Relaxed structures: Ti3NbCN3

In Ti3NbCN3, every Nb atom was replaced by V or Ru. Each began in the structure of Ti3NbCN3, and the atoms and the lattice relaxed within its symmetry.

Ti3NbCN3 (P4mm), relaxed in PBEsol (our DFT code):
{"group": "P4mm", "cell": {"a": 3.024, "c": 8.55}, "sites": [["C", "1a", 0, 0, 0.2459], ["N", "1a", 0, 0, 0.7561], ["N", "1b", 0.5, 0.5, 0.5003], ["N", "1b", 0.5, 0.5, 0.9986], ["Nb", "1a", 0, 0, 0.4977], ["Ti", "1a", 0, 0, 0.001], ["Ti", "1b", 0.5, 0.5, 0.2449], ["Ti", "1b", 0.5, 0.5, 0.7555]]}

Ti3NbCN3 (P4mm), relaxed in optB88-vdW (VASP):
{"group": "P4mm", "cell": {"a": 3.061, "c": 8.649}, "sites": [["C", "1a", 0, 0, 0.245], ["N", "1a", 0, 0, 0.7569], ["N", "1b", 0.5, 0.5, 0.5007], ["N", "1b", 0.5, 0.5, 0.9986], ["Nb", "1a", 0, 0, 0.4964], ["Ti", "1a", 0, 0, 0.0017], ["Ti", "1b", 0.5, 0.5, 0.2443], ["Ti", "1b", 0.5, 0.5, 0.7564]]}

Ti3NbCN3 (P4mm), relaxed in vdW-DF2 (VASP):
{"group": "P4mm", "cell": {"a": 3.111, "c": 8.798}, "sites": [["C", "1a", 0, 0, 0.2458], ["N", "1a", 0, 0, 0.7557], ["N", "1b", 0.5, 0.5, 0.5012], ["N", "1b", 0.5, 0.5, 0.9984], ["Nb", "1a", 0, 0, 0.494], ["Ti", "1a", 0, 0, 0.0033], ["Ti", "1b", 0.5, 0.5, 0.2438], ["Ti", "1b", 0.5, 0.5, 0.7578]]}

Ti3NbCN3 (P4mm), relaxed in HISS (our DFT code):
{"group": "P4mm", "cell": {"a": 3.02, "c": 8.512}, "sites": [["C", "1a", 0, 0, 0.2452], ["N", "1a", 0, 0, 0.7568], ["N", "1b", 0.5, 0.5, 0.501], ["N", "1b", 0.5, 0.5, 0.9977], ["Nb", "1a", 0, 0, 0.4964], ["Ti", "1a", 0, 0, 0.0032], ["Ti", "1b", 0.5, 0.5, 0.2456], ["Ti", "1b", 0.5, 0.5, 0.7541]]}

Ti3NbCN3 (P4mm), relaxed in HSE06 (our DFT code):
{"group": "P4mm", "cell": {"a": 3.029, "c": 8.539}, "sites": [["C", "1a", 0, 0, 0.2455], ["N", "1a", 0, 0, 0.7567], ["N", "1b", 0.5, 0.5, 0.5007], ["N", "1b", 0.5, 0.5, 0.9981], ["Nb", "1a", 0, 0, 0.4969], ["Ti", "1a", 0, 0, 0.0025], ["Ti", "1b", 0.5, 0.5, 0.2454], ["Ti", "1b", 0.5, 0.5, 0.7542]]}

Ti3VCN3 (P4mm), relaxed in PBEsol (our DFT code):
{"group": "P4mm", "cell": {"a": 2.965, "c": 8.381}, "sites": [["C", "1a", 0, 0, 0.2535], ["N", "1a", 0, 0, 0.7487], ["N", "1b", 0.5, 0.5, 0.5006], ["N", "1b", 0.5, 0.5, 0.9982], ["Ti", "1a", 0, 0, 0.0028], ["Ti", "1b", 0.5, 0.5, 0.2551], ["Ti", "1b", 0.5, 0.5, 0.7446], ["V", "1a", 0, 0, 0.4965]]}

Ti3VCN3 (P4mm), relaxed in optB88-vdW (VASP):
{"group": "P4mm", "cell": {"a": 2.997, "c": 8.469}, "sites": [["C", "1a", 0, 0, 0.2529], ["N", "1a", 0, 0, 0.7492], ["N", "1b", 0.5, 0.5, 0.5008], ["N", "1b", 0.5, 0.5, 0.998], ["Ti", "1a", 0, 0, 0.0037], ["Ti", "1b", 0.5, 0.5, 0.2555], ["Ti", "1b", 0.5, 0.5, 0.7441], ["V", "1a", 0, 0, 0.4958]]}

Ti3VCN3 (P4mm), relaxed in vdW-DF2 (VASP):
{"group": "P4mm", "cell": {"a": 3.053, "c": 8.624}, "sites": [["C", "1a", 0, 0, 0.2523], ["N", "1a", 0, 0, 0.7494], ["N", "1b", 0.5, 0.5, 0.5012], ["N", "1b", 0.5, 0.5, 0.9976], ["Ti", "1a", 0, 0, 0.0062], ["Ti", "1b", 0.5, 0.5, 0.2568], ["Ti", "1b", 0.5, 0.5, 0.7428], ["V", "1a", 0, 0, 0.4936]]}

Ti3VCN3 (P4mm), relaxed in HSE06 (our DFT code):
{"group": "P4mm", "cell": {"a": 2.968, "c": 8.401}, "sites": [["C", "1a", 0, 0, 0.2508], ["N", "1a", 0, 0, 0.7507], ["N", "1b", 0.5, 0.5, 0.501], ["N", "1b", 0.5, 0.5, 0.9969], ["Ti", "1a", 0, 0, 0.0071], ["Ti", "1b", 0.5, 0.5, 0.2597], ["Ti", "1b", 0.5, 0.5, 0.7386], ["V", "1a", 0, 0, 0.4953]]}

Ti3RuCN3 (P4mm), relaxed in PBEsol (our DFT code):
{"group": "P4mm", "cell": {"a": 3.009, "c": 8.42}, "sites": [["C", "1a", 0, 0, 0.2476], ["N", "1a", 0, 0, 0.7546], ["N", "1b", 0.5, 0.5, 0.0009], ["N", "1b", 0.5, 0.5, 0.508], ["Ru", "1a", 0, 0, 0.4873], ["Ti", "1a", 0, 0, 0.0058], ["Ti", "1b", 0.5, 0.5, 0.2547], ["Ti", "1b", 0.5, 0.5, 0.7411]]}

Ti3RuCN3 (P4mm), relaxed in optB88-vdW (VASP):
{"group": "P4mm", "cell": {"a": 3.043, "c": 8.512}, "sites": [["C", "1a", 0, 0, 0.2469], ["N", "1a", 0, 0, 0.7553], ["N", "1b", 0.5, 0.5, 0.001], ["N", "1b", 0.5, 0.5, 0.5087], ["Ru", "1a", 0, 0, 0.4865], ["Ti", "1a", 0, 0, 0.0065], ["Ti", "1b", 0.5, 0.5, 0.2548], ["Ti", "1b", 0.5, 0.5, 0.7404]]}

Ti3RuCN3 (P4mm), relaxed in vdW-DF2 (VASP):
{"group": "P4mm", "cell": {"a": 3.106, "c": 8.683}, "sites": [["C", "1a", 0, 0, 0.2459], ["N", "1a", 0, 0, 0.7567], ["N", "1b", 0.5, 0.5, 0.0017], ["N", "1b", 0.5, 0.5, 0.5101], ["Ru", "1a", 0, 0, 0.4834], ["Ti", "1a", 0, 0, 0.0084], ["Ti", "1b", 0.5, 0.5, 0.2541], ["Ti", "1b", 0.5, 0.5, 0.7396]]}

Ti3RuCN3 (P4mm), relaxed in HISS (our DFT code):
{"group": "P4mm", "cell": {"a": 3.012, "c": 8.388}, "sites": [["C", "1a", 0, 0, 0.2449], ["N", "1a", 0, 0, 0.7561], ["N", "1b", 0.5, 0.5, 0.5048], ["N", "1b", 0.5, 0.5, 0.9993], ["Ru", "1a", 0, 0, 0.4928], ["Ti", "1a", 0, 0, 0.0076], ["Ti", "1b", 0.5, 0.5, 0.2599], ["Ti", "1b", 0.5, 0.5, 0.7346]]}

Ti3RuCN3 (P4mm), relaxed in HSE06 (our DFT code):
{"group": "P4mm", "cell": {"a": 3.021, "c": 8.411}, "sites": [["C", "1a", 0, 0, 0.2464], ["N", "1a", 0, 0, 0.7556], ["N", "1b", 0.5, 0.5, 0.001], ["N", "1b", 0.5, 0.5, 0.5053], ["Ru", "1a", 0, 0, 0.4908], ["Ti", "1a", 0, 0, 0.0086], ["Ti", "1b", 0.5, 0.5, 0.2589], ["Ti", "1b", 0.5, 0.5, 0.7334]]}

Ti3RuCN3 (P4mm), held on the lattice of Ti3NbCN3, relaxed in r2SCAN (our DFT code):
{"group": "P4mm", "cell": {"a": 3.045, "c": 8.609}, "sites": [["C", "1a", 0, 0, 0.2474], ["N", "1a", 0, 0, 0.7549], ["N", "1b", 0.5, 0.5, 0.0022], ["N", "1b", 0.5, 0.5, 0.5092], ["Ru", "1a", 0, 0, 0.4846], ["Ti", "1a", 0, 0, 0.009], ["Ti", "1b", 0.5, 0.5, 0.256], ["Ti", "1b", 0.5, 0.5, 0.7366]]}

Ti3RuCN3 (P4mm), held on the lattice of Ti3NbCN3, relaxed in PBEsol (our DFT code):
{"group": "P4mm", "cell": {"a": 3.024, "c": 8.55}, "sites": [["C", "1a", 0, 0, 0.2478], ["N", "1a", 0, 0, 0.7547], ["N", "1b", 0.5, 0.5, 0.0021], ["N", "1b", 0.5, 0.5, 0.5092], ["Ru", "1a", 0, 0, 0.4848], ["Ti", "1a", 0, 0, 0.0072], ["Ti", "1b", 0.5, 0.5, 0.2547], ["Ti", "1b", 0.5, 0.5, 0.7396]]}

Ti3RuCN3 (P4mm), held on the lattice of Ti3NbCN3, relaxed in optB88-vdW (VASP):
{"group": "P4mm", "cell": {"a": 3.061, "c": 8.649}, "sites": [["C", "1a", 0, 0, 0.2471], ["N", "1a", 0, 0, 0.7553], ["N", "1b", 0.5, 0.5, 0.0023], ["N", "1b", 0.5, 0.5, 0.5097], ["Ru", "1a", 0, 0, 0.4843], ["Ti", "1a", 0, 0, 0.0079], ["Ti", "1b", 0.5, 0.5, 0.2547], ["Ti", "1b", 0.5, 0.5, 0.7387]]}

Ti3RuCN3 (P4mm), held on the lattice of Ti3NbCN3, relaxed in vdW-DF2 (VASP):
{"group": "P4mm", "cell": {"a": 3.111, "c": 8.8}, "sites": [["C", "1a", 0, 0, 0.2459], ["N", "1a", 0, 0, 0.757], ["N", "1b", 0.5, 0.5, 0.0031], ["N", "1b", 0.5, 0.5, 0.5112], ["Ru", "1a", 0, 0, 0.4814], ["Ti", "1a", 0, 0, 0.0095], ["Ti", "1b", 0.5, 0.5, 0.2535], ["Ti", "1b", 0.5, 0.5, 0.7385]]}

Ti3RuCN3 (P4mm), held on the lattice of Ti3NbCN3, relaxed in HISS (our DFT code):
{"group": "P4mm", "cell": {"a": 3.02, "c": 8.513}, "sites": [["C", "1a", 0, 0, 0.245], ["N", "1a", 0, 0, 0.7551], ["N", "1b", 0.5, 0.5, 0.0006], ["N", "1b", 0.5, 0.5, 0.5055], ["Ru", "1a", 0, 0, 0.4915], ["Ti", "1a", 0, 0, 0.0091], ["Ti", "1b", 0.5, 0.5, 0.2608], ["Ti", "1b", 0.5, 0.5, 0.7323]]}

Ti3RuCN3 (P4mm), held on the lattice of Ti3NbCN3, relaxed in HSE06 (our DFT code):
{"group": "P4mm", "cell": {"a": 3.029, "c": 8.54}, "sites": [["C", "1a", 0, 0, 0.2466], ["N", "1a", 0, 0, 0.7547], ["N", "1b", 0.5, 0.5, 0.0029], ["N", "1b", 0.5, 0.5, 0.5059], ["Ru", "1a", 0, 0, 0.4891], ["Ti", "1a", 0, 0, 0.0104], ["Ti", "1b", 0.5, 0.5, 0.2597], ["Ti", "1b", 0.5, 0.5, 0.7307]]}
